Relaxed structures: CsSrCl3

Films of CsSrCl3 with (110) faces were cut to different thicknesses. Each has the bulk's composition, and bare surfaces. Indices refer to the conventional cell of the ordered crystal (Cmcm). The in-plane lattice was held at the bulk's, and all atoms relaxed.

The (110) surface of CsSrCl3 (Cmcm), 4.1 Å film, relaxed in PBEsol (Quantum ESPRESSO):
10
Lattice="7.4977 0 0 0 10.7448 0 0 0 16.0541" pbc="T T F"
Cl 5.735 2.474 6.758
Cl 5.735 8.476 6.758
Cl 0.657 5.475 7.205
Cs 4.321 5.475 7.284
Sr 0.619 2.789 8.027
Sr 0.619 8.161 8.027
Cl 0.582 0.103 8.849
Cs 4.416 0.103 8.77
Cl 3.002 3.103 9.296
Cl 3.002 7.847 9.296

The (110) surface of CsSrCl3 (Cmcm), 8.3 Å film, relaxed in PBEsol (Quantum ESPRESSO):
20
Lattice="7.4977 0 0 0 10.7448 0 0 0 20.1801" pbc="T T F"
Cl 5.773 3.002 6.716
Cl 5.773 7.948 6.716
Cs 4.349 0.103 7.032
Cl 0.91 0.103 7.245
Cl 1.483 5.475 7.563
Sr 0.66 2.826 8.04
Sr 0.66 8.124 8.04
Cs 4.692 5.475 8.625
Cl 3.041 2.403 9.623
Cl 3.041 8.547 9.623
Cl 6.935 3.174 10.557
Cl 6.935 7.775 10.557
Cs 5.283 0.103 11.555
Sr 1.818 2.752 12.14
Sr 1.818 8.198 12.14
Cl 0.995 0.103 12.617
Cl 1.568 5.475 12.935
Cs 5.627 5.475 13.148
Cl 4.203 2.576 13.464
Cl 4.203 8.374 13.464

The (110) surface of CsSrCl3 (Cmcm), 12.4 Å film, relaxed in PBEsol (Quantum ESPRESSO):
30
Lattice="7.4977 0 0 0 10.7448 0 0 0 24.3061" pbc="T T F"
Cl 5.709 3.006 6.839
Cl 5.709 7.944 6.839
Cs 4.26 0.103 6.86
Cl 0.8 0.103 7.229
Cl 1.456 5.475 7.503
Sr 0.645 2.836 8.064
Sr 0.645 8.114 8.064
Cs 4.571 5.475 8.795
Cl 3.023 2.235 9.595
Cl 3.023 8.714 9.595
Cl 6.955 3.22 10.618
Cl 6.955 7.729 10.618
Cs 5.315 0.103 11.212
Cl 2.731 5.475 11.829
Sr 1.858 2.789 12.153
Sr 1.858 8.161 12.153
Cl 0.986 0.103 12.477
Cs 5.9 5.475 13.094
Cl 4.259 2.357 13.688
Cl 4.259 8.593 13.688
Cl 0.694 3.342 14.711
Cl 0.694 7.608 14.711
Cs 6.644 0.103 15.511
Sr 3.072 2.742 16.242
Sr 3.072 8.208 16.242
Cl 2.261 0.103 16.803
Cl 2.917 5.475 17.077
Cs 6.955 5.475 17.446
Cl 5.506 2.572 17.467
Cl 5.506 8.378 17.467

The (110) surface of CsSrCl3 (Cmcm), 16.5 Å film, relaxed in PBEsol (Quantum ESPRESSO):
40
Lattice="7.4977 0 0 0 10.7448 0 0 0 28.4321" pbc="T T F"
Cs 4.247 0.103 6.837
Cl 5.706 2.999 6.853
Cl 5.706 7.951 6.853
Cl 0.796 0.103 7.249
Cl 1.459 5.475 7.499
Sr 0.644 2.84 8.079
Sr 0.644 8.11 8.079
Cs 4.574 5.475 8.808
Cl 3.024 2.244 9.601
Cl 3.024 8.706 9.601
Cl 6.967 3.217 10.634
Cl 6.967 7.733 10.634
Cs 5.317 0.103 11.118
Cl 2.699 5.475 11.807
Sr 1.874 2.786 12.167
Sr 1.874 8.163 12.167
Cl 0.962 0.103 12.43
Cs 5.828 5.475 13.121
Cl 4.27 2.252 13.684
Cl 4.27 8.698 13.684
Cl 0.685 3.325 14.748
Cl 0.685 7.624 14.748
Cs 6.625 0.103 15.311
Cl 3.994 5.475 16.002
Sr 3.082 2.791 16.265
Sr 3.082 8.159 16.265
Cl 2.257 0.103 16.626
Cs 7.136 5.475 17.314
Cl 5.487 2.361 17.798
Cl 5.487 8.589 17.798
Cl 1.931 3.333 18.831
Cl 1.931 7.617 18.831
Cs 0.381 0.103 19.624
Sr 4.311 2.737 20.354
Sr 4.311 8.213 20.354
Cl 3.497 0.103 20.933
Cl 4.16 5.475 21.183
Cl 6.748 2.578 21.579
Cs 0.709 5.475 21.596
Cl 6.748 8.372 21.579
